Tetragonal Ca2Zn7In from first principles

The starting structure is a calculated one from the Alexandria database (agm005842240).

The geometry is from r2SCAN (our DFT code, 500 eV cutoff) under symmetry constraints. Values from PBEsol (our DFT code), the machine-learned potential PET-MAD-S 1.6 and the hybrid HISS (our DFT code) follow a separate relaxation.

Computing times, on virtual CPUs of a shared AMD EPYC server
Method | k-points | One run
r2SCAN (our DFT code) | 8×8×3 | 61 s on 1 CPU
r2SCAN (VASP) | 8×8×3 | not given
PBEsol (our DFT code) | 8×8×3 | 42 s on 1 CPU
r2SCAN+SOC (our DFT code) | 8×8×3 | 69 s on 2 CPUs
rMGGAC (VASP) | 8×8×3 | not given
HISS (our DFT code) | 8×8×3 | 65 s on 6 CPUs
HSE06 (our DFT code) | 8×8×3 | 64 s on 6 CPUs
PET-MAD-S 1.6 | n/a | under 1 s on 1 CPU
One run is the wall time to compute the 10-atom cell from scratch, at fixed geometry with those k-points, plus any analysis of its bands, orbitals and charges, which differs between methods.

HISS tends to make a metal's bands too wide and its moments too large, so a GGA is often nearer to measurement. HISS is a doubly range-separated hybrid on PBE, with exact exchange only at middle range. The density of states is a broadened average over interpolated bands, and can be 20% or more from the value at the Fermi level itself.

Method | Formation energy (eV/atom) | Bulk modulus (GPa) | Density of states within 0.4 eV of E_F (states/eV per atom)
r2SCAN | −0.263 | n/a | 0.42
PBEsol | −0.222 | 61 | 0.45
PET-MAD-S 1.6 | −0.287 | 56 | n/a
HISS | n/a | n/a | 0.37

At 0 K, PBEsol finds no imaginary vibration at the zone centre.

data_Ca2Zn7In
_symmetry_space_group_name_H-M 'P-4m2'
_symmetry_Int_Tables_number 115
_cell_length_a 4.277
_cell_length_b 4.277
_cell_length_c 10.646
_cell_angle_alpha 90
_cell_angle_beta 90
_cell_angle_gamma 90
loop_
_atom_site_label
_atom_site_fract_x
_atom_site_fract_y
_atom_site_fract_z
Ca1 0 0.5 0.24
Zn1 0 0 0
Zn2 0.5 0.5 0
Zn3 0.5 0.5 0.5
Zn4 0.5 0 0.3518
Zn5 0.5 0 0.1235
In1 0 0 0.5